Relaxed structures: Cu6TaVSe8

Biaxial strain was applied to Cu6TaVSe8 in the (001) plane. Positive strain is tensile. The atoms and the rest of the lattice relaxed, so that the only stress is the imposed one.

Cu6TaVSe8 (P-4m2), relaxed in PBEsol (VASP):
{"group": "P-4m2", "cell": {"a": 7.861, "c": 5.56}, "sites": [["Cu", "1c", 0.5, 0.5, 0.5], ["Cu", "1d", 0, 0, 0.5], ["Cu", "4h", 0.2521, 0.2521, 0], ["Se", "4j", 0, 0.2544, 0.7467], ["Se", "4k", 0.2566, 0.5, 0.2446], ["Ta", "1a", 0, 0, 0], ["V", "1b", 0.5, 0.5, 0]]}

Cu6TaVSe8 (P-4m2), -2% biaxial strain in the (001) plane, relaxed in PBEsol (VASP):
{"group": "P-4m2", "cell": {"a": 7.704, "c": 5.613}, "sites": [["Cu", "1c", 0.5, 0.5, 0.5], ["Cu", "1d", 0, 0, 0.5], ["Cu", "4h", 0.2521, 0.2521, 0], ["Se", "4j", 0, 0.2578, 0.7447], ["Se", "4k", 0.2533, 0.5, 0.2465], ["Ta", "1a", 0, 0, 0], ["V", "1b", 0.5, 0.5, 0]]}

Cu6TaVSe8 (P-4m2), -1% biaxial strain in the (001) plane, relaxed in PBEsol (VASP):
{"group": "P-4m2", "cell": {"a": 7.783, "c": 5.586}, "sites": [["Cu", "1c", 0.5, 0.5, 0.5], ["Cu", "1d", 0, 0, 0.5], ["Cu", "4h", 0.2522, 0.2522, 0], ["Se", "4j", 0, 0.2561, 0.7458], ["Se", "4k", 0.2549, 0.5, 0.2455], ["Ta", "1a", 0, 0, 0], ["V", "1b", 0.5, 0.5, 0]]}

Cu6TaVSe8 (P-4m2), +1% biaxial strain in the (001) plane, relaxed in PBEsol (VASP):
{"group": "P-4m2", "cell": {"a": 7.94, "c": 5.537}, "sites": [["Cu", "1c", 0.5, 0.5, 0.5], ["Cu", "1d", 0, 0, 0.5], ["Cu", "4h", 0.2521, 0.2521, 0], ["Se", "4j", 0, 0.2528, 0.7476], ["Se", "4k", 0.2582, 0.5, 0.2437], ["Ta", "1a", 0, 0, 0], ["V", "1b", 0.5, 0.5, 0]]}

Cu6TaVSe8 (P-4m2), +2% biaxial strain in the (001) plane, relaxed in PBEsol (VASP):
{"group": "P-4m2", "cell": {"a": 8.018, "c": 5.515}, "sites": [["Cu", "1c", 0.5, 0.5, 0.5], ["Cu", "1d", 0, 0, 0.5], ["Cu", "4h", 0.2521, 0.2521, 0], ["Se", "4j", 0, 0.2511, 0.7486], ["Se", "4k", 0.2599, 0.5, 0.2427], ["Ta", "1a", 0, 0, 0], ["V", "1b", 0.5, 0.5, 0]]}

Cu6TaVSe8 (P-4m2), +2% biaxial strain in the (001) plane, other dimensions held, relaxed in PBEsol (VASP):
{"group": "P-4m2", "cell": {"a": 8.018, "c": 5.56}, "sites": [["Cu", "1c", 0.5, 0.5, 0.5], ["Cu", "1d", 0, 0, 0.5], ["Cu", "4h", 0.2521, 0.2521, 0], ["Se", "4j", 0, 0.2505, 0.7496], ["Se", "4k", 0.2604, 0.5, 0.2418], ["Ta", "1a", 0, 0, 0], ["V", "1b", 0.5, 0.5, 0]]}
